Relaxed structures: Nb2WCN2

In Nb2WCN2, every W atom was replaced by Mo or Ta. Each began in the structure of Nb2WCN2, and the atoms and the lattice relaxed within its symmetry.

Nb2MoCN2 (P3m1), relaxed in PBE (GPAW):
{"group": "P3m1", "cell": {"a": 2.944, "c": 8.589}, "sites": [["C", "1a", 0, 0, 0.3242], ["Mo", "1b", "1/3", "2/3", 0.1673], ["N", "1a", 0, 0, 0.0036], ["N", "1a", 0, 0, 0.6701], ["Nb", "1b", "1/3", "2/3", 0.4993], ["Nb", "1b", "1/3", "2/3", 0.8356]]}
